Relaxed structures from a DFT study of interstitial Ru in GaAs (F-43m)

They can include metastable forms and reference structures, such as a clean host or a free molecule. Learned potentials proposed many of the starting structures, and made any amorphous part.

A periodic cell (As64Ga64Ru, charge +1, net moment 1 μB), relaxed in r2SCAN with forces of up to 0.10 eV/Å left:
129
Lattice="-11.336 0 11.336 0 11.336 11.336 -11.336 11.336 0" pbc="T T T"
Ga -2.83 2.834 0.005
Ga -2.827 0.021 2.823
Ga -0.006 2.833 2.827
Ga -5.662 2.865 2.816
Ga -8.508 5.686 2.829
Ga -5.669 8.5 2.831
Ga -8.511 11.321 2.819
As -4.247 4.264 4.248
As -7.087 7.09 4.25
As -9.926 9.918 4.246
As -12.753 12.761 4.25
Ga -5.645 0.072 5.644
Ga -8.52 14.114 5.65
Ga -8.509 2.866 5.663
Ga -2.813 2.865 5.662
Ga -11.348 5.686 5.666
Ga -5.665 5.678 5.666
Ga -8.507 8.505 5.665
Ga -2.828 8.499 5.67
Ga -11.355 11.32 5.66
Ga -5.664 11.318 5.664
As -7.085 4.268 7.085
As -9.923 7.09 7.083
As -4.248 7.09 7.086
As -12.774 9.908 7.086
As -7.086 9.913 7.084
As -9.934 12.722 7.085
As -15.573 12.798 7.083
As -12.732 15.612 7.089
Ga -8.526 0.071 8.526
Ga -11.358 2.866 8.507
Ga -5.662 2.866 8.506
Ga -8.506 5.678 8.503
Ga -2.823 5.686 8.504
Ga -11.345 8.499 8.499
Ga -5.665 8.505 8.504
Ga -16.974 8.644 8.539
Ga -8.508 11.317 8.505
Ga -2.817 11.32 8.509
Ga -14.164 11.363 8.482
Ga -5.653 14.115 8.519
Ga -11.348 14.151 8.487
Ga -8.54 16.88 8.546
As -9.924 4.265 9.921
As -12.77 7.086 9.91
As -7.084 7.089 9.919
As -9.93 9.912 9.925
As -4.245 9.918 9.923
As -7.089 12.722 9.931
As -18.421 12.799 9.931
As -12.756 12.755 9.92
As -15.576 15.608 9.925
As -12.735 18.435 9.916
As -15.553 9.971 9.954
As -9.955 15.538 9.958
Ga -11.346 0.021 11.344
Ga -11.343 5.673 11.335
Ga -5.664 5.685 11.341
Ga -14.162 8.497 11.347
Ga -8.503 8.499 11.337
Ga -2.828 8.509 11.338
Ga -11.335 11.34 11.335
Ga -17.026 11.362 11.344
Ga -14.173 14.175 11.334
Ga -11.345 17.015 11.346
Ga -8.51 2.864 11.353
Ga -5.661 11.32 11.35
Ga -8.486 14.15 11.35
As -15.593 7.085 12.744
As -18.419 9.908 12.738
As -15.588 12.754 12.749
As -7.092 15.612 12.738
As -9.918 18.436 12.74
As -12.754 4.255 12.752
As -9.915 7.084 12.76
As -12.754 9.927 12.752
As -7.089 9.907 12.767
As -21.254 12.761 12.754
As -9.919 12.753 12.756
As -4.253 12.762 12.75
As -18.416 15.612 12.767
As -12.754 15.586 12.753
As -15.589 18.436 12.765
As -12.754 21.265 12.752
Ga -14.166 5.673 14.168
Ga -11.346 8.495 14.157
Ga -14.172 11.34 14.17
Ga -8.482 11.361 14.162
Ga -17.022 14.151 14.155
Ga -11.334 14.175 14.172
Ga -19.851 16.999 14.199
Ga -14.163 17.015 14.159
Ga -11.343 19.846 14.166
Ga -16.99 19.859 14.2
As -15.552 15.538 15.549
As -12.739 7.085 15.593
As -15.578 9.913 15.58
As -9.956 9.97 15.55
As -18.419 12.722 15.573
As -12.751 12.754 15.586
As -7.086 12.799 15.574
As -21.25 15.561 15.588
As -9.931 15.608 15.579
As -18.417 18.425 15.633
As -12.772 18.435 15.588
As -15.587 21.296 15.584
Ga -8.533 8.65 16.967
Ga -11.344 11.363 17.024
Ga -14.159 14.151 17.019
Ga -16.968 16.881 16.959
Ga -22.633 16.999 16.99
Ga -14.207 19.858 16.988
As -12.733 9.907 18.419
As -15.574 12.722 18.42
As -9.934 12.799 18.422
As -18.423 15.499 18.419
As -12.776 15.613 18.416
As -21.198 18.421 18.428
As -15.645 18.426 18.413
Ru -18.426 18.455 18.415
As -18.42 21.375 18.422
Ga -14.213 16.999 19.849
Ga -22.634 19.857 19.851
As -18.429 18.426 21.208
As -12.755 12.762 21.253
As -15.595 15.562 21.252
As -21.257 21.296 21.257
Ga -16.993 16.999 22.641
Ga -19.854 19.859 22.642

A periodic cell (As27Ga27Ru, charge +2), relaxed in HSE06:
55
Lattice="-8.502 0 8.502 0 8.502 8.502 -8.502 8.502 0" pbc="T T T"
Ga -2.852 5.641 2.832
Ga -5.706 8.502 2.799
As -4.26 4.232 4.244
As -7.084 7.059 4.235
As -9.929 9.914 4.245
Ga -8.515 8.473 5.617
Ga -2.848 2.825 5.656
Ga -5.673 5.642 5.652
Ga -11.264 5.739 5.745
Ga -0.001 5.686 5.687
Ga -5.78 11.214 5.768
As -7.087 4.222 7.064
As -9.874 7.105 7.132
As -4.252 7.061 7.06
As -7.15 9.821 7.14
As -12.761 9.914 7.077
As -9.93 12.737 7.076
Ga -8.516 5.586 8.491
Ga -2.818 5.686 8.502
Ga -11.39 8.473 8.492
Ga -5.629 8.472 8.497
Ga -0.015 8.498 8.49
Ga -14.193 11.313 8.511
Ga -8.512 11.339 8.495
Ga -5.71 14.183 8.488
As -9.94 4.222 9.921
As -12.772 7.059 9.924
As -7.15 7.103 9.854
As -9.866 9.82 9.856
As -15.609 9.905 9.898
As -4.26 9.915 9.912
As -7.092 12.734 9.914
As -9.922 15.593 9.903
As -12.722 12.717 9.961
Ga -5.759 5.759 11.245
Ga -11.238 11.213 11.227
Ga -2.823 8.492 11.305
Ga -16.995 11.312 11.315
Ga -5.674 11.325 11.334
Ga -8.52 14.183 11.296
Ga -8.507 8.471 11.377
As -7.096 9.915 12.747
As -12.775 9.953 12.734
As -9.977 12.735 12.713
Ru -12.788 12.78 12.72
As -9.945 7.06 12.753
As -15.545 12.72 12.783
As -12.753 15.543 12.755
Ga -11.333 8.511 14.174
Ga -5.701 8.492 14.184
Ga -8.534 11.312 14.171
As -12.796 12.732 15.534
As -9.925 9.903 15.584
As -15.605 15.593 15.588
Ga -11.336 11.312 16.977

A periodic cell (As27Ga27Ru, charge +1, net moment 1 μB), relaxed in HSE06:
55
Lattice="-8.502 0 8.502 0 8.502 8.502 -8.502 8.502 0" pbc="T T T"
Ga -2.82 0.067 2.805
Ga -2.835 5.629 2.821
Ga -5.702 8.426 2.806
As -4.262 4.236 4.243
As -7.117 7.024 4.237
As -9.899 9.949 4.247
Ga -8.517 8.473 5.624
Ga -5.703 0.068 5.68
Ga -2.835 2.843 5.662
Ga -5.689 5.63 5.663
Ga -11.336 5.793 5.691
Ga -2.824 8.425 5.677
Ga -5.716 11.166 5.716
As -7.107 4.209 7.072
As -4.256 7.026 7.088
As -9.896 7.096 7.112
As -7.133 9.832 7.122
As -12.756 9.947 7.096
As -9.911 12.749 7.082
Ga -8.514 5.608 8.492
Ga -11.386 8.473 8.489
Ga -5.637 8.471 8.5
Ga -0.012 8.502 8.492
Ga -14.19 11.328 8.532
Ga -8.512 11.327 8.495
Ga -11.321 14.16 8.527
Ga -5.706 14.163 8.461
As -9.92 4.209 9.913
As -12.766 7.027 9.9
As -7.129 7.096 9.877
As -9.889 9.833 9.871
As -15.585 9.884 9.916
As -4.268 9.947 9.892
As -7.111 12.751 9.907
As -9.94 15.614 9.91
As -12.732 12.723 9.967
Ga -5.69 5.797 11.294
Ga -11.309 11.167 11.273
Ga -16.952 11.329 11.324
Ga -5.688 11.344 11.324
Ga -8.567 14.164 11.301
Ga -8.507 8.473 11.367
As -12.765 9.799 12.744
As -7.126 9.95 12.743
As -10.018 12.731 12.709
Ru -12.773 12.771 12.734
As -12.764 15.699 12.744
As -9.908 7.024 12.753
As -15.509 12.72 12.782
Ga -8.579 11.33 14.162
Ga -16.959 14.162 14.184
As -12.795 12.73 15.523
As -9.944 9.883 15.572
As -15.589 15.614 15.576
Ga -11.34 11.328 16.955

A periodic cell (As27Ga27Ru, net moment 2 μB), relaxed in HSE06:
55
Lattice="-8.502 0 8.502 0 8.502 8.502 -8.502 8.502 0" pbc="T T T"
Ga -5.669 2.831 2.836
Ga -2.834 5.666 2.836
Ga -11.332 8.497 2.834
Ga -8.496 11.328 2.838
As -7.081 7.077 4.241
As -9.92 9.918 4.249
As -4.251 4.25 4.254
Ga -8.499 8.494 5.647
Ga -11.29 5.722 5.719
Ga -5.669 5.666 5.671
Ga -11.336 11.333 5.67
Ga -5.723 11.289 5.723
Ga -8.495 14.17 5.677
As -7.079 4.234 7.082
As -9.888 7.106 7.118
As -4.237 7.077 7.082
As -12.757 9.918 7.085
As -7.109 9.884 7.116
As -9.919 12.755 7.085
Ga -8.504 0.004 8.502
Ga -8.501 5.633 8.505
Ga -11.36 8.494 8.507
Ga -5.642 8.493 8.504
Ga -14.169 11.328 8.508
Ga -2.836 11.33 8.499
Ga -8.501 11.352 8.505
Ga -11.327 14.17 8.509
Ga -5.678 14.171 8.498
As -9.924 4.235 9.928
As -12.766 7.078 9.926
As -7.112 7.106 9.894
As -15.588 9.918 9.92
As -9.891 9.884 9.897
As -4.244 9.919 9.925
As -12.752 12.758 9.899
As -7.083 12.757 9.925
As -9.916 15.593 9.918
Ga -5.712 5.719 11.291
Ga -14.173 8.508 11.336
Ga -11.284 11.288 11.282
Ga -8.511 14.171 11.331
Ga -8.503 8.493 11.365
As -9.924 7.077 12.769
As -12.754 9.904 12.754
As -7.082 9.919 12.763
As -15.605 12.758 12.754
Ru -12.755 12.774 12.753
As -9.902 12.759 12.755
As -12.753 15.608 12.755
Ga -11.335 8.509 14.172
Ga -8.509 11.33 14.17
Ga -14.173 16.999 14.176
As -9.92 9.919 15.589
As -12.755 12.759 15.61
As -15.59 15.593 15.592

A periodic cell (As27Ga27Ru, charge -1, net moment 1 μB), relaxed in HSE06:
55
Lattice="-8.502 0 8.502 0 8.502 8.502 -8.502 8.502 0" pbc="T T T"
Ga -0.261 0.152 0.112
Ga -2.894 0.013 2.881
Ga -5.671 2.816 2.864
As -7.091 7.067 4.223
As -4.227 4.242 4.258
As -9.92 9.937 4.262
Ga -5.673 5.651 5.647
Ga -8.504 8.487 5.649
Ga -11.3 11.357 5.708
As -9.917 7.044 7.043
As -12.751 9.868 7.002
As -7.064 9.907 7.042
As -7.086 4.227 7.069
As -4.259 7.076 7.066
As -9.85 12.812 7.059
Ga -14.193 11.238 8.439
Ga -11.403 2.917 8.503
Ga -2.834 5.64 8.458
Ga -8.5 5.655 8.489
Ga -11.367 8.447 8.451
Ga -5.675 8.494 8.488
Ga -8.488 11.327 8.459
Ga -5.668 14.098 8.565
As -9.895 9.855 9.845
As -12.721 12.651 9.8
As -9.912 4.262 9.938
As -12.71 7.019 9.932
As -7.064 7.055 9.905
As -4.271 9.928 9.915
As -7.082 12.696 9.937
As -15.647 9.963 9.961
As -10.017 15.565 9.968
Ga -14.107 14.071 11.215
Ga -14.193 8.45 11.254
Ga -8.49 8.476 11.325
Ga -11.307 11.271 11.26
Ga -8.493 14.155 11.293
Ga -11.286 5.688 11.389
Ga -16.98 11.414 11.41
As -12.729 9.837 12.653
As -9.876 12.685 12.673
As -12.76 15.465 12.712
As -9.863 7.087 12.806
As -7.085 9.887 12.753
As -15.466 12.803 12.77
Ga -11.344 8.489 14.142
Ga -14.122 11.246 14.07
Ga -8.495 11.315 14.149
Ga -11.264 14.104 14.084
Ga -5.754 8.431 14.165
Ga -16.871 14.377 14.328
Ru -14.517 14.525 14.599
As -12.764 12.747 15.444
As -10.023 10.003 15.558
As -15.413 15.999 16.218

A periodic cell (As27Ga27Ru, charge +4, net moment 2 μB), relaxed in HSE06:
55
Lattice="-8.502 0 8.502 0 8.502 8.502 -8.502 8.502 0" pbc="T T T"
Ga -5.676 5.688 0.079
Ga -2.72 0.261 2.706
Ga -5.659 2.884 2.841
Ga -8.497 5.702 2.831
Ga -2.832 5.654 2.835
Ga -5.674 8.429 2.821
As -4.244 4.266 4.245
As -7.074 7.055 4.249
As -9.859 9.973 4.318
Ga -11.248 5.7 5.642
Ga -8.502 8.431 5.65
Ga -5.663 0.168 5.653
Ga -8.481 2.883 5.663
Ga -2.835 2.888 5.658
Ga -5.658 5.656 5.66
Ga -0.067 5.699 5.664
Ga -2.812 8.434 5.675
Ga -5.647 10.979 5.674
As -7.072 4.264 7.075
As -9.922 7.08 7.106
As -4.243 7.058 7.072
As -7.129 9.791 7.136
As -12.715 9.953 7.101
As -9.891 12.737 7.118
Ga -11.318 2.873 8.502
Ga -5.655 2.885 8.478
Ga -8.482 5.653 8.484
Ga -2.822 5.707 8.491
Ga -5.64 8.432 8.504
Ga -11.331 8.507 8.494
Ga -8.493 11.288 8.496
Ga -8.608 0.257 8.603
As -9.911 4.281 9.908
As -12.719 7.078 9.901
As -7.102 7.083 9.921
As -9.914 9.901 9.907
As -4.314 9.981 9.858
As -12.699 12.735 9.922
As -7.12 12.73 9.906
As -9.909 15.612 9.914
As -15.499 9.972 9.959
Ga -5.65 5.692 11.243
Ga -8.519 2.856 11.294
Ga -8.496 8.513 11.321
Ga -11.328 11.287 11.327
As -9.896 7.084 12.716
As -12.69 9.791 12.693
As -7.108 9.956 12.713
As -9.924 12.729 12.707
As -12.636 15.599 12.654
As -15.384 12.7 12.938
Ru -14.169 14.472 14.155
As -12.918 12.707 15.411
As -9.96 9.977 15.509
As -15.665 15.599 15.689

A periodic cell (As27Ga27Ru, charge -2), relaxed in HSE06:
55
Lattice="-8.502 0 8.502 0 8.502 8.502 -8.502 8.502 0" pbc="T T T"
Ga -5.674 2.85 2.839
Ga -2.93 0.032 2.922
As -7.102 7.072 4.216
As -4.214 4.253 4.254
As -9.912 9.962 4.252
Ga -5.681 5.648 5.643
Ga -8.513 8.5 5.647
Ga -11.272 11.382 5.714
As -9.912 7.045 7.046
As -12.714 9.891 6.998
As -7.074 9.925 7.045
As -7.087 4.21 7.072
As -4.266 7.079 7.068
As -9.855 12.848 7.08
As -15.283 7.693 7.7
Ga -14.212 11.184 8.434
Ga -11.408 2.941 8.48
Ga -8.505 5.644 8.497
Ga -2.878 5.616 8.486
Ga -11.376 8.439 8.456
Ga -5.687 8.502 8.492
Ga -8.508 11.337 8.472
Ga -5.739 14.131 8.457
Ga -0.287 8.518 8.571
As -12.763 12.62 9.807
As -12.738 6.996 9.901
As -7.065 7.047 9.914
As -9.884 9.832 9.86
As -15.699 9.921 9.93
As -4.266 9.944 9.905
As -7.093 12.735 9.914
As -9.912 4.253 9.951
As -10.088 15.543 10.007
Ga -14.204 8.444 11.216
Ga -14.118 14.053 11.24
Ga -11.318 11.252 11.257
Ga -8.52 14.148 11.298
Ga -11.282 5.716 11.38
Ga -8.482 8.46 11.36
Ga -16.937 11.418 11.41
As -12.745 9.812 12.644
As -7.045 9.894 12.741
As -9.868 12.651 12.68
As -12.738 15.435 12.71
As -9.834 7.048 12.845
As -15.492 12.834 12.809
Ga -14.13 11.254 14.048
Ga -11.333 8.481 14.129
Ga -11.249 14.084 14.092
Ga -8.487 11.272 14.157
Ga -14.184 16.951 14.155
Ga -16.798 14.411 14.445
Ru -14.457 14.558 14.563
As -12.774 12.748 15.414
As -10.028 9.98 15.582

A periodic cell (As27Ga27Ru, charge +3, net moment 3 μB), relaxed in HSE06:
55
Lattice="-8.502 0 8.502 0 8.502 8.502 -8.502 8.502 0" pbc="T T T"
Ga -0.093 0.175 0.084
Ga -5.676 5.688 0.108
Ga -2.733 0.174 2.726
Ga -8.473 5.679 2.847
Ga -2.84 5.67 2.844
Ga -5.663 8.487 2.847
Ga -5.653 2.853 2.851
As -4.246 4.257 4.249
As -7.067 7.079 4.253
As -9.883 9.945 4.289
Ga -11.215 5.684 5.646
Ga -5.663 0.087 5.656
Ga -8.467 2.852 5.666
Ga -2.849 2.853 5.656
Ga -5.658 5.667 5.66
Ga -0.098 5.694 5.678
Ga -8.473 8.487 5.658
Ga -2.842 8.486 5.664
Ga -5.654 11.231 5.663
As -7.069 4.258 7.072
As -9.895 7.102 7.094
As -4.249 7.078 7.069
As -12.731 9.905 7.089
As -7.091 9.904 7.095
As -9.921 12.724 7.096
Ga -11.29 2.844 8.535
Ga -5.663 2.853 8.468
Ga -8.475 5.671 8.477
Ga -2.843 5.68 8.473
Ga -11.318 8.504 8.503
Ga -5.654 8.487 8.474
Ga -8.496 11.326 8.501
As -9.913 4.297 9.907
As -12.726 7.104 9.928
As -7.09 7.103 9.897
As -15.534 9.944 9.937
As -9.911 9.918 9.912
As -4.285 9.947 9.883
As -12.724 12.725 9.896
As -7.094 12.725 9.929
As -9.909 15.557 9.911
Ga -5.638 5.694 11.218
Ga -8.546 2.839 11.272
Ga -8.501 8.507 11.317
Ga -11.321 11.328 11.325
As -9.922 7.104 12.727
As -12.725 9.902 12.729
As -7.089 9.91 12.729
As -9.89 12.724 12.727
As -12.644 15.574 12.67
As -15.561 12.716 12.763
Ru -14.18 14.312 14.145
As -9.94 9.951 15.534
As -12.759 12.736 15.565
As -15.656 15.574 15.678

A periodic cell (As27Ga27Ru, charge +1, net moment 1 μB), relaxed in HSE06:
55
Lattice="-8.502 0 8.502 0 8.502 8.502 -8.502 8.502 0" pbc="T T T"
Ga -0.024 2.808 2.816
Ga -2.85 5.659 2.829
As -4.262 4.244 4.243
As -7.077 7.079 4.23
As -9.94 9.906 4.241
Ga -8.536 8.46 5.621
Ga -2.849 2.826 5.655
Ga -11.319 5.69 5.687
Ga -5.674 5.659 5.656
Ga -0.022 5.677 5.676
Ga -5.841 11.307 5.815
As -7.085 4.234 7.067
As -9.911 7.066 7.098
As -4.246 7.079 7.059
As -7.153 9.811 7.136
As -12.765 9.907 7.067
As -9.931 12.742 7.075
Ga -5.687 2.808 8.482
Ga -8.512 5.616 8.494
Ga -2.826 5.678 8.484
Ga -11.386 8.461 8.472
Ga -5.638 8.46 8.515
Ga -0.011 8.503 8.493
Ga -8.513 11.344 8.494
Ga -2.837 11.31 8.503
Ga -5.698 14.18 8.502
As -9.941 4.234 9.92
As -12.778 7.079 9.928
As -7.114 7.068 9.892
As -9.871 9.811 9.854
As -15.601 9.918 9.907
As -4.259 9.908 9.92
As -12.75 12.733 9.874
As -7.093 12.743 9.913
As -9.922 15.587 9.904
Ga -11.187 11.309 11.171
Ga -5.706 5.687 11.299
Ga -14.183 8.528 11.326
Ga -2.834 8.488 11.316
Ga -5.675 11.327 11.331
Ga -8.502 14.181 11.31
Ga -8.49 8.46 11.368
As -7.085 9.907 12.747
As -12.765 9.968 12.744
Ru -12.767 12.566 12.743
As -9.89 12.736 12.734
As -12.764 15.589 12.744
As -9.948 7.079 12.758
As -15.636 12.734 12.754
Ga -11.346 8.528 14.161
Ga -5.69 8.488 14.172
Ga -8.501 11.309 14.171
As -9.926 9.917 15.582
As -12.778 12.734 15.614
As -15.606 15.586 15.584

A periodic cell (As27Ga27Ru, charge +2), relaxed in DD-RSH-CAM:
55
Lattice="-8.502 0 8.502 0 8.502 8.502 -8.502 8.502 0" pbc="T T T"
Ga -2.853 5.641 2.832
Ga -5.703 8.504 2.802
As -4.26 4.231 4.244
As -7.083 7.058 4.233
As -9.93 9.916 4.243
Ga -8.515 8.473 5.613
Ga -2.848 2.826 5.656
Ga -5.673 5.641 5.651
Ga -8.5 14.184 5.684
Ga -11.258 5.744 5.751
Ga -5.785 11.209 5.773
As -7.085 4.221 7.063
As -9.868 7.111 7.139
As -4.25 7.06 7.058
As -7.156 9.815 7.145
As -12.763 9.915 7.076
As -9.931 12.74 7.075
Ga -8.516 5.582 8.491
Ga -2.821 5.683 8.505
Ga -11.394 8.473 8.492
Ga -5.625 8.472 8.497
Ga -0.015 8.499 8.49
Ga -14.19 11.316 8.513
Ga -8.512 11.342 8.495
Ga -5.707 14.18 8.485
As -7.157 7.109 9.847
As -9.942 4.221 9.923
As -12.774 7.058 9.925
As -9.861 9.814 9.851
As -15.608 9.906 9.899
As -4.259 9.916 9.913
As -7.091 12.736 9.915
As -9.923 15.593 9.904
As -12.725 12.719 9.97
Ga -5.764 5.763 11.24
Ga -11.233 11.207 11.222
Ga -2.826 8.49 11.309
Ga -16.993 11.315 11.318
Ga -5.673 11.325 11.334
Ga -8.523 14.18 11.299
Ga -8.507 8.47 11.38
As -7.095 9.916 12.748
As -12.775 9.961 12.734
As -9.986 12.735 12.714
Ru -12.787 12.778 12.721
As -9.946 7.059 12.755
As -15.536 12.722 12.781
As -12.754 15.534 12.754
Ga -11.336 8.512 14.171
Ga -5.697 8.49 14.181
Ga -8.536 11.314 14.169
As -12.795 12.733 15.526
As -9.927 9.905 15.582
As -15.604 15.593 15.586
Ga -11.339 11.314 16.976

A periodic cell (As27Ga27Ru, charge +1, net moment 1 μB), relaxed in DD-RSH-CAM:
55
Lattice="-8.502 0 8.502 0 8.502 8.502 -8.502 8.502 0" pbc="T T T"
Ga -2.821 0.069 2.807
Ga -2.834 5.629 2.821
Ga -5.701 8.424 2.807
As -4.261 4.237 4.243
As -7.118 7.022 4.236
As -9.897 9.952 4.246
Ga -8.518 8.473 5.622
Ga -5.702 0.069 5.679
Ga -2.835 2.844 5.662
Ga -5.689 5.629 5.663
Ga -11.332 5.796 5.695
Ga -2.824 8.423 5.676
Ga -5.718 11.162 5.719
As -7.107 4.207 7.07
As -4.256 7.024 7.089
As -9.891 7.1 7.117
As -7.137 9.829 7.126
As -12.757 9.95 7.097
As -9.911 12.752 7.081
Ga -8.514 5.605 8.492
Ga -11.388 8.473 8.488
Ga -5.635 8.471 8.5
Ga -0.012 8.503 8.492
Ga -14.189 11.331 8.534
Ga -8.512 11.329 8.495
Ga -11.323 14.157 8.529
Ga -5.704 14.16 8.459
As -9.921 4.207 9.915
As -12.767 7.025 9.9
As -7.135 7.099 9.871
As -9.884 9.829 9.867
As -15.583 9.884 9.917
As -4.267 9.949 9.892
As -7.111 12.753 9.908
As -9.942 15.615 9.911
As -12.733 12.724 9.972
Ga -5.694 5.799 11.29
Ga -11.307 11.162 11.27
Ga -16.949 11.333 11.325
Ga -5.688 11.345 11.325
Ga -8.57 14.162 11.303
Ga -8.507 8.473 11.369
As -12.765 9.8 12.744
As -7.127 9.953 12.743
As -10.025 12.732 12.71
Ru -12.773 12.769 12.735
As -12.764 15.696 12.744
As -9.907 7.022 12.753
As -15.502 12.722 12.78
Ga -8.582 11.333 14.161
Ga -16.955 14.159 14.182
As -12.793 12.73 15.517
As -9.945 9.884 15.571
As -15.587 15.614 15.575
Ga -11.341 11.331 16.953

A periodic cell (As27Ga27Ru, net moment 2 μB), relaxed in DD-RSH-CAM:
55
Lattice="-8.502 0 8.502 0 8.502 8.502 -8.502 8.502 0" pbc="T T T"
Ga -5.668 2.831 2.836
Ga -2.834 5.666 2.836
Ga -11.332 8.497 2.835
Ga -8.496 11.329 2.838
As -7.08 7.077 4.24
As -9.92 9.918 4.249
As -4.251 4.25 4.254
Ga -8.499 8.493 5.646
Ga -11.288 5.724 5.72
Ga -5.669 5.666 5.67
Ga -11.336 11.333 5.67
Ga -5.724 11.287 5.724
Ga -8.494 14.169 5.676
As -7.079 4.234 7.081
As -9.885 7.108 7.121
As -4.236 7.077 7.082
As -12.758 9.918 7.085
As -7.111 9.881 7.118
As -9.919 12.756 7.085
Ga -8.504 0.005 8.502
Ga -8.501 5.631 8.505
Ga -11.361 8.493 8.507
Ga -5.64 8.493 8.504
Ga -14.168 11.328 8.509
Ga -2.837 11.331 8.498
Ga -8.501 11.352 8.505
Ga -11.328 14.169 8.509
Ga -5.676 14.17 8.498
As -9.925 4.234 9.929
As -12.767 7.077 9.927
As -7.116 7.108 9.891
As -15.588 9.918 9.92
As -9.888 9.881 9.894
As -4.243 9.919 9.926
As -12.753 12.758 9.901
As -7.083 12.758 9.925
As -9.917 15.593 9.919
Ga -5.714 5.721 11.289
Ga -14.172 8.508 11.337
Ga -11.283 11.286 11.281
Ga -8.511 14.17 11.332
Ga -8.503 8.493 11.366
As -9.924 7.077 12.769
As -12.754 9.906 12.754
As -7.082 9.92 12.763
As -15.603 12.758 12.754
Ru -12.755 12.774 12.753
As -9.904 12.759 12.755
As -12.753 15.607 12.755
Ga -11.336 8.509 14.171
Ga -8.51 11.331 14.169
Ga -14.172 16.999 14.175
As -9.921 9.92 15.589
As -12.754 12.759 15.608
As -15.589 15.593 15.591

A periodic cell (As27Ga27Ru, charge -1, net moment 1 μB), relaxed in DD-RSH-CAM:
55
Lattice="-8.502 0 8.502 0 8.502 8.502 -8.502 8.502 0" pbc="T T T"
Ga -2.896 0.017 2.883
Ga -5.668 2.813 2.866
As -7.092 7.069 4.223
As -4.225 4.242 4.26
As -9.919 9.939 4.261
Ga -5.674 5.651 5.647
Ga -8.505 8.487 5.648
Ga -11.294 11.36 5.709
As -9.919 7.044 7.043
As -12.75 9.865 6.993
As -7.063 9.909 7.04
As -7.084 4.227 7.071
As -4.259 7.076 7.066
As -9.839 12.819 7.052
Ga -11.369 8.447 8.448
Ga -14.195 11.228 8.436
Ga -11.402 2.918 8.507
Ga -2.831 5.638 8.456
Ga -8.501 5.655 8.489
Ga -5.675 8.495 8.488
Ga -8.489 11.325 8.457
Ga -0.264 8.647 8.608
Ga -5.663 14.092 8.571
As -9.896 9.854 9.843
As -12.723 12.648 9.796
As -9.91 4.262 9.939
As -12.705 7.018 9.934
As -7.063 7.054 9.906
As -4.27 9.928 9.914
As -7.085 12.691 9.939
As -15.656 9.962 9.959
As -10.023 15.565 9.97
Ga -14.196 8.449 11.247
Ga -14.108 14.069 11.219
Ga -8.491 8.475 11.323
Ga -11.309 11.271 11.259
Ga -8.494 14.158 11.291
Ga -11.281 5.687 11.393
Ga -16.98 11.416 11.413
As -12.734 9.836 12.651
As -9.876 12.685 12.673
As -12.762 15.475 12.71
As -9.859 7.088 12.81
As -7.087 9.886 12.753
As -15.481 12.811 12.775
Ga -11.346 8.489 14.142
Ga -14.125 11.252 14.068
Ga -11.269 14.106 14.083
Ga -5.759 8.425 14.164
Ga -8.495 11.315 14.151
Ga -16.86 14.395 14.337
Ru -14.503 14.517 14.602
As -12.763 12.745 15.454
As -10.026 10.005 15.556
As -15.407 15.996 16.214

A periodic cell (As27Ga27Ru, charge -2), relaxed in DD-RSH-CAM:
55
Lattice="-8.502 0 8.502 0 8.502 8.502 -8.502 8.502 0" pbc="T T T"
Ga -5.676 2.85 2.84
Ga -2.921 0.038 2.913
As -7.102 7.068 4.217
As -4.218 4.253 4.254
As -9.909 9.962 4.254
Ga -5.681 5.648 5.644
Ga -8.51 8.498 5.647
Ga -11.265 11.389 5.713
As -9.909 7.044 7.047
As -12.711 9.892 6.993
As -7.075 9.925 7.045
As -7.087 4.214 7.07
As -4.271 7.079 7.07
As -9.85 12.851 7.093
As -15.274 7.683 7.69
Ga -14.22 11.177 8.427
Ga -11.404 2.934 8.485
Ga -8.502 5.644 8.498
Ga -2.888 5.613 8.489
Ga -11.377 8.435 8.454
Ga -5.686 8.506 8.492
Ga -8.507 11.331 8.477
Ga -5.733 14.118 8.452
Ga -0.287 8.513 8.564
As -12.772 12.609 9.808
As -9.912 4.254 9.95
As -12.735 6.989 9.904
As -7.062 7.052 9.912
As -9.895 9.832 9.859
As -15.701 9.917 9.927
As -4.27 9.946 9.908
As -7.097 12.737 9.916
As -10.086 15.536 10.002
Ga -14.207 8.44 11.215
Ga -14.12 14.056 11.241
Ga -11.318 11.256 11.26
Ga -8.523 14.148 11.302
Ga -11.274 5.715 11.389
Ga -8.484 8.463 11.352
Ga -16.936 11.418 11.411
As -12.75 9.818 12.638
As -7.05 9.893 12.739
As -9.874 12.653 12.686
As -12.735 15.448 12.703
As -15.503 12.842 12.813
As -9.828 7.06 12.854
Ga -11.344 8.486 14.13
Ga -14.134 11.258 14.051
Ga -11.254 14.092 14.095
Ga -14.18 16.945 14.142
Ga -8.487 11.274 14.159
Ga -16.788 14.418 14.456
Ru -14.443 14.551 14.559
As -12.768 12.743 15.424
As -10.027 9.98 15.574
